Relaxed structures: NbW3Mo2

One point defect at a time was put into NbW3Mo2: Mo vacancy; W vacancy (next to 4 Mo and 4 W). The perfect cell has 24 atoms. Its lattice was held, and the atoms relaxed.

A neutral Mo vacancy in NbW3Mo2 (P4/mmm), 24-atom cell, relaxed in r2SCAN:
{"group": "I4mm", "cell": {"a": 6.359, "c": 19.123}, "sites": [["Mo", "2a", 0, 0, 0.0849], ["Mo", "2a", 0, 0, 0.4125], ["Mo", "2a", 0, 0, 0.9135], ["Mo", "4b", 0, 0.5, 0.0869], ["Mo", "4b", 0, 0.5, 0.4152], ["Nb", "8c", 0.2463, 0.2463, 0.5012], ["W", "2a", 0, 0, 0.2485], ["W", "2a", 0, 0, 0.7477], ["W", "4b", 0, 0.5, 0.2499], ["W", "8c", 0.2481, 0.2481, 0.6667], ["W", "8c", 0.2498, 0.2498, 0.833]]}

A neutral Mo vacancy in NbW3Mo2 (P4/mmm), 24-atom cell, relaxed in PBEsol:
{"group": "I4mm", "cell": {"a": 6.322, "c": 19.001}, "sites": [["Mo", "2a", 0, 0, 0.0847], ["Mo", "2a", 0, 0, 0.4128], ["Mo", "2a", 0, 0, 0.9142], ["Mo", "4b", 0, 0.5, 0.0864], ["Mo", "4b", 0, 0.5, 0.4155], ["Nb", "8c", 0.2464, 0.2464, 0.5012], ["W", "2a", 0, 0, 0.2484], ["W", "2a", 0, 0, 0.748], ["W", "4b", 0, 0.5, 0.2498], ["W", "8c", 0.2478, 0.2478, 0.6664], ["W", "8c", 0.2498, 0.2498, 0.8332]]}

A neutral W vacancy (next to 4 Mo and 4 W) in NbW3Mo2 (P4/mmm), 24-atom cell, relaxed in r2SCAN:
{"group": "I4mm", "cell": {"a": 6.359, "c": 19.123}, "sites": [["Mo", "8c", 0.2488, 0.2488, 0.3365], ["Mo", "8c", 0.2498, 0.2498, 0.1644], ["Nb", "2a", 0, 0, 0.251], ["Nb", "2a", 0, 0, 0.7494], ["Nb", "4b", 0, 0.5, 0.251], ["W", "2a", 0, 0, 0.0823], ["W", "2a", 0, 0, 0.5812], ["W", "2a", 0, 0, 0.9168], ["W", "4b", 0, 0.5, 0.0826], ["W", "4b", 0, 0.5, 0.4174], ["W", "8c", 0.2478, 0.2478, 0.4992]]}

A neutral W vacancy (next to 4 Mo and 4 W) in NbW3Mo2 (P4/mmm), 24-atom cell, relaxed in PBEsol:
{"group": "I4mm", "cell": {"a": 6.322, "c": 19.001}, "sites": [["Mo", "8c", 0.2486, 0.2486, 0.3362], ["Mo", "8c", 0.2498, 0.2498, 0.1648], ["Nb", "2a", 0, 0, 0.2509], ["Nb", "2a", 0, 0, 0.7498], ["Nb", "4b", 0, 0.5, 0.2509], ["W", "2a", 0, 0, 0.0822], ["W", "2a", 0, 0, 0.5817], ["W", "2a", 0, 0, 0.9167], ["W", "4b", 0, 0.5, 0.0828], ["W", "4b", 0, 0.5, 0.4171], ["W", "8c", 0.2475, 0.2475, 0.4991]]}
